Relaxed structures: FePt4Pd

Films of FePt4Pd were cut with (110) or (101) faces. Each has the bulk's composition, and bare surfaces. The in-plane lattice was held at the bulk's, and all atoms relaxed.

The (101) surface of FePt4Pd (P4/mmm), 10.6 Å film, spin-polarized, relaxed in PBEsol:
24
Lattice="11.9628 0 0 0 2.7233 0 0 0 22.7947" pbc="T T F"
Pt 7.524 0 6.708
Pt 1.371 1.362 6.66
Pd 5.306 1.362 7.322
Fe 11.357 0 7.562
Pt 3.146 0 8.201
Pt 9.316 1.362 8.254
Pt 6.961 0 9.239
Pt 0.824 1.362 9.247
Pd 4.701 1.362 10.026
Fe 10.697 0 10.095
Pt 2.534 0 10.977
Pt 8.672 1.362 10.978
Pt 6.33 0 11.817
Pt 0.191 1.362 11.817
Fe 10.129 0 12.7
Pd 4.162 1.362 12.769
Pt 8.039 1.362 13.548
Pt 1.903 0 13.556
Pt 11.51 1.362 14.541
Pt 5.718 0 14.594
Fe 9.469 0 15.232
Pd 3.557 1.362 15.473
Pt 1.339 0 16.087
Pt 7.493 1.362 16.134
